Relaxed structures: IrPt2CuAl8

One point defect at a time was put into IrPt2CuAl8: Pt vacancy (next to 8 Al and 2 Cu); Pt vacancy (next to 8 Al and 2 Ir); Al-on-Pt antisite (next to 8 Al and 2 Ir). The perfect cell has 36 atoms. Its lattice was held, and the atoms relaxed.

IrPt2CuAl8 (C222), relaxed in r2SCAN:
{"group": "C222", "cell": {"a": 5.247, "b": 8.385, "c": 8.547}, "sites": [["Al", "4k", 0.25, 0.25, 0.59], ["Al", "4k", 0.25, 0.25, 0.9143], ["Al", "8l", 0.2439, 0.0837, 0.252], ["Cu", "2b", 0, 0.5, 0], ["Ir", "2d", 0, 0, 0.5], ["Pt", "2a", 0, 0, 0], ["Pt", "2c", 0, 0.5, 0.5]]}

IrPt2CuAl8 (C222), relaxed in PBEsol:
{"group": "C222", "cell": {"a": 5.234, "b": 8.418, "c": 8.52}, "sites": [["Al", "4k", 0.25, 0.25, 0.59], ["Al", "4k", 0.25, 0.25, 0.9128], ["Al", "8l", 0.2433, 0.0865, 0.252], ["Cu", "2b", 0, 0.5, 0], ["Ir", "2d", 0, 0, 0.5], ["Pt", "2a", 0, 0, 0], ["Pt", "2c", 0, 0.5, 0.5]]}

A neutral Pt vacancy (next to 8 Al and 2 Cu) in IrPt2CuAl8 (C222), 36-atom cell, relaxed in r2SCAN:
{"group": "C222", "cell": {"a": 8.385, "b": 15.741, "c": 8.547}, "sites": [["Al", "4k", 0.25, 0.25, 0.5929], ["Al", "4k", 0.25, 0.25, 0.9187], ["Al", "8l", 0.0737, 0.0823, 0.754], ["Al", "8l", 0.0838, 0.2533, 0.2509], ["Al", "8l", 0.0863, 0.4149, 0.7488], ["Al", "8l", 0.2414, 0.081, 0.0691], ["Al", "8l", 0.249, 0.0831, 0.4096], ["Cu", "2b", 0, 0.5, 0], ["Cu", "4g", 0, 0.1632, 0], ["Ir", "2d", 0, 0, 0.5], ["Ir", "4h", 0, 0.3337, 0.5], ["Pt", "2c", 0, 0.5, 0.5], ["Pt", "4g", 0, 0.3339, 0], ["Pt", "4h", 0, 0.1671, 0.5]]}

A neutral Pt vacancy (next to 8 Al and 2 Cu) in IrPt2CuAl8 (C222), 36-atom cell, relaxed in PBEsol:
{"group": "C222", "cell": {"a": 8.418, "b": 15.701, "c": 8.52}, "sites": [["Al", "4k", 0.25, 0.25, 0.5923], ["Al", "4k", 0.25, 0.25, 0.9175], ["Al", "8l", 0.0773, 0.0818, 0.7539], ["Al", "8l", 0.0866, 0.2533, 0.2507], ["Al", "8l", 0.0882, 0.415, 0.7487], ["Al", "8l", 0.2417, 0.0811, 0.0727], ["Al", "8l", 0.249, 0.083, 0.4095], ["Cu", "2b", 0, 0.5, 0], ["Cu", "4g", 0, 0.1633, 0], ["Ir", "2d", 0, 0, 0.5], ["Ir", "4h", 0, 0.3337, 0.5], ["Pt", "2c", 0, 0.5, 0.5], ["Pt", "4g", 0, 0.334, 0], ["Pt", "4h", 0, 0.1671, 0.5]]}

A neutral Pt vacancy (next to 8 Al and 2 Ir) in IrPt2CuAl8 (C222), 36-atom cell, relaxed in r2SCAN:
{"group": "C222", "cell": {"a": 8.385, "b": 15.741, "c": 8.547}, "sites": [["Al", "4k", 0.25, 0.25, 0.5823], ["Al", "4k", 0.25, 0.25, 0.9076], ["Al", "8l", 0.0751, 0.4173, 0.7482], ["Al", "8l", 0.0824, 0.2546, 0.2555], ["Al", "8l", 0.0869, 0.0809, 0.7456], ["Al", "8l", 0.2449, 0.4192, 0.0858], ["Al", "8l", 0.2479, 0.4176, 0.4155], ["Cu", "2b", 0, 0.5, 0], ["Cu", "4g", 0, 0.164, 0], ["Ir", "2d", 0, 0, 0.5], ["Ir", "4h", 0, 0.3436, 0.5], ["Pt", "2a", 0, 0, 0], ["Pt", "4g", 0, 0.3289, 0], ["Pt", "4h", 0, 0.17, 0.5]]}

A neutral Pt vacancy (next to 8 Al and 2 Ir) in IrPt2CuAl8 (C222), 36-atom cell, relaxed in PBEsol:
{"group": "C222", "cell": {"a": 8.418, "b": 15.701, "c": 8.52}, "sites": [["Al", "4k", 0.25, 0.25, 0.5847], ["Al", "4k", 0.25, 0.25, 0.9083], ["Al", "8l", 0.0787, 0.4174, 0.7478], ["Al", "8l", 0.0857, 0.2549, 0.2554], ["Al", "8l", 0.0886, 0.0811, 0.7457], ["Al", "8l", 0.2453, 0.419, 0.0873], ["Al", "8l", 0.2478, 0.4178, 0.415], ["Cu", "2b", 0, 0.5, 0], ["Cu", "4g", 0, 0.1641, 0], ["Ir", "2d", 0, 0, 0.5], ["Ir", "4h", 0, 0.3433, 0.5], ["Pt", "2a", 0, 0, 0], ["Pt", "4g", 0, 0.3292, 0], ["Pt", "4h", 0, 0.1701, 0.5]]}

A neutral Al-on-Pt antisite (next to 8 Al and 2 Ir) in IrPt2CuAl8 (C222), 36-atom cell, relaxed in r2SCAN:
{"group": "C222", "cell": {"a": 8.385, "b": 15.741, "c": 8.547}, "sites": [["Al", "2c", 0, 0.5, 0.5], ["Al", "4k", 0.25, 0.25, 0.5856], ["Al", "4k", 0.25, 0.25, 0.9006], ["Al", "8l", 0.0869, 0.2569, 0.2578], ["Al", "8l", 0.0871, 0.0804, 0.7455], ["Al", "8l", 0.0893, 0.4125, 0.7635], ["Al", "8l", 0.2367, 0.0898, 0.3979], ["Al", "8l", 0.2443, 0.4187, 0.08], ["Cu", "2b", 0, 0.5, 0], ["Cu", "4g", 0, 0.1625, 0], ["Ir", "2d", 0, 0, 0.5], ["Ir", "4h", 0, 0.3484, 0.5], ["Pt", "2a", 0, 0, 0], ["Pt", "4g", 0, 0.3243, 0], ["Pt", "4h", 0, 0.1727, 0.5]]}

A neutral Al-on-Pt antisite (next to 8 Al and 2 Ir) in IrPt2CuAl8 (C222), 36-atom cell, relaxed in PBEsol:
{"group": "C222", "cell": {"a": 8.418, "b": 15.701, "c": 8.52}, "sites": [["Al", "2c", 0, 0.5, 0.5], ["Al", "4k", 0.25, 0.25, 0.5881], ["Al", "4k", 0.25, 0.25, 0.904], ["Al", "8l", 0.0882, 0.0808, 0.7455], ["Al", "8l", 0.089, 0.2566, 0.2568], ["Al", "8l", 0.0918, 0.4121, 0.7628], ["Al", "8l", 0.2371, 0.0894, 0.4006], ["Al", "8l", 0.2447, 0.4189, 0.0834], ["Cu", "2b", 0, 0.5, 0], ["Cu", "4g", 0, 0.1627, 0], ["Ir", "2d", 0, 0, 0.5], ["Ir", "4h", 0, 0.3477, 0.5], ["Pt", "2a", 0, 0, 0], ["Pt", "4g", 0, 0.3252, 0], ["Pt", "4h", 0, 0.1729, 0.5]]}
